Crystal record: RhCo6Ni5 (P3m1)

This crystal was built from FeCo6Ni5 (P3m1; itself made from Co by substitution) by replacing Fe by Rh.

PBE: plane-wave DFT, gave the structure
PET-OMat-S: machine-learned potential, relaxed for itself
r2SCAN: meta-GGA DFT, at the PBE geometry

Computing times, on virtual CPUs of a shared Intel Xeon (Granite Rapids) server
Method | k-points | One run
PBE | 16×16×2 | 88 s on 12 CPUs
r2SCAN | 16×16×2 | 4.2 min on 4 CPUs
PET-OMat-S | n/a | under 1 s on 1 CPU
One run is the wall time to compute the 12-atom cell from scratch, at fixed geometry with those k-points, plus any analysis of its bands, orbitals and charges, which differs between methods.

The density of states is a broadened average over interpolated bands, and can be 20% or more from the value at the Fermi level itself. The spins were started parallel, and another order may lie lower.

data_RhCo6Ni5
_symmetry_space_group_name_H-M 'P3m1'
_symmetry_Int_Tables_number 156
_cell_length_a 2.531
_cell_length_b 2.531
_cell_length_c 24.377
_cell_angle_alpha 90
_cell_angle_beta 90
_cell_angle_gamma 120
loop_
_atom_site_label
_atom_site_fract_x
_atom_site_fract_y
_atom_site_fract_z
Rh1 0.3333 0.6667 0.2083
Co1 0.3333 0.6667 0.3805
Co2 0.6667 0.3333 0.4609
Co3 0.3333 0.6667 0.7092
Co4 0.6667 0.3333 0.79
Co5 0.3333 0.6667 0.8732
Co6 0.6667 0.3333 0.954
Ni1 0.3333 0.6667 0.0361
Ni2 0.6667 0.3333 0.1196
Ni3 0.6667 0.3333 0.2979
Ni4 0.3333 0.6667 0.5432
Ni5 0.6667 0.3333 0.6271

Property | PBE | PET-OMat-S | r2SCAN
Formation energy (eV/atom) | 0.027 | 0.028 | n/a
Spin moment per atom (μB) | 1.19 | n/a | 1.29
Volume per atom (Å³) | 11.27 | 11.19 | n/a
Bulk modulus (GPa) | n/a | 192 | n/a
Density of states within 0.4 eV of E_F (states/eV per atom) | 1.17 | n/a | 0.92

It has no band gap in PBE, and the states at the Fermi level are mainly Ni d and Co d.

At 0 K, PET-OMat-S finds no imaginary vibration at the zone centre. In PBE it is unstable against its elements.